Relaxed structures: TaW

Biaxial strain was applied to TaW in the (001) plane. Positive strain is tensile. Indices refer to the conventional cell of the ordered crystal (Cmmm). On the cubic axes of the simpler crystal in which Ta and W aren't told apart, (001) is of the type {110}. The atoms and the rest of the lattice relaxed, so that the only stress is the imposed one.

TaW (Cmmm), -1.2% biaxial strain in the (001) plane, relaxed in PBEsol:
{"group": "Cmmm", "cell": {"a": 3.166, "b": 4.508, "c": 4.577}, "sites": [["Ta", "2a", 0, 0, 0], ["W", "2c", 0, 0.5, 0.5]]}

TaW (Cmmm), +1.2% biaxial strain in the (001) plane, relaxed in PBEsol:
{"group": "Cmmm", "cell": {"a": 3.242, "b": 4.618, "c": 4.456}, "sites": [["Ta", "2a", 0, 0, 0], ["W", "2c", 0, 0.5, 0.5]]}

TaW (Cmmm), +2.4% biaxial strain in the (001) plane, relaxed in PBEsol:
{"group": "Cmmm", "cell": {"a": 3.281, "b": 4.673, "c": 4.405}, "sites": [["Ta", "2a", 0, 0, 0], ["W", "2c", 0, 0.5, 0.5]]}

TaW (Cmmm), +2.4% biaxial strain in the (001) plane, other dimensions held, relaxed in PBEsol:
{"group": "Cmmm", "cell": {"a": 3.281, "b": 4.673, "c": 4.514}, "sites": [["Ta", "2a", 0, 0, 0], ["W", "2c", 0, 0.5, 0.5]]}
